Monoclinic Ti2WCu4Al from first principles

The starting structure is that of TiCu (P4/nmm), with 1/4 of the Ti replaced by W and 1/4 of the Ti replaced by Al in one ordered arrangement.

Method
We optimised the atoms and lattice with plane-wave r2SCAN in our DFT code, keeping the symmetry. We then ran the hybrid HSE06 (our DFT code) on the result. For comparison we relaxed it with PBEsol (our DFT code).

Computing times, on virtual CPUs of a shared AMD EPYC server
Method | k-points | One run
r2SCAN (our DFT code) | 6×10×3 | 1.8 min on 2 CPUs
r2SCAN (VASP) | 6×10×3 | not given
PBEsol (our DFT code) | 6×10×3 | 2.1 min on 1 CPU
r2SCAN+D3(BJ) (our DFT code) | 6×10×3 | 60 s on 2 CPUs
HSE06 (our DFT code) | 6×10×3 | 1.7 min on 12 CPUs
HISS (our DFT code) | 6×10×3 | 98 s on 12 CPUs
One run is the wall time to compute the 16-atom cell from scratch, at fixed geometry with those k-points, plus any analysis of its bands, orbitals and charges, which differs between methods.

HSE06 tends to make a metal's bands too wide and its moments too large, so a GGA is often nearer to measurement. The density of states is a broadened average over interpolated bands, and can be 20% or more from the value at the Fermi level itself.

Structure
The crystal is monoclinic (P21/m). Its primitive cell in extended XYZ format, in Å:
16
Lattice="5.875 0 0.0026 0 3.3114 0 0.0054 0 11.374" pbc="T T T"
Al 2.179 0.828 10.544
Al 3.702 2.484 0.832
Ti 5.185 0.828 10.529
Ti 0.696 2.484 0.848
Ti 5.16 0.828 4.839
Ti 0.721 2.484 6.538
Cu 5.095 0.828 2.19
Cu 0.786 2.484 9.187
Cu 5.114 0.828 7.927
Cu 0.766 2.484 3.45
Cu 2.269 0.828 2.198
Cu 3.612 2.484 9.178
Cu 2.226 0.828 7.923
Cu 3.654 2.484 3.454
W 2.226 0.828 4.968
W 3.654 2.484 6.408

Properties
Property | Method and value
Formation energy (eV/atom) | r2SCAN gives −0.030, PBEsol gives −0.035
Volume per atom (Å³) | r2SCAN gives 13.83, PBEsol gives 13.63
Bulk modulus (GPa) | PBEsol gives 158
Density of states within 0.4 eV of E_F (states/eV per atom) | r2SCAN gives 0.61, HSE06 gives 0.42, PBEsol gives 0.67
Shear modulus (GPa) | PBEsol gives 52
Debye temperature from elasticity (K) | PBEsol gives 347

It has no band gap in r2SCAN. It has none in HSE06 or HISS either. The force field EAM has no result, as it relaxes the parent to another structure.

Stability
At 0 K, PBEsol finds no imaginary vibration at the zone centre.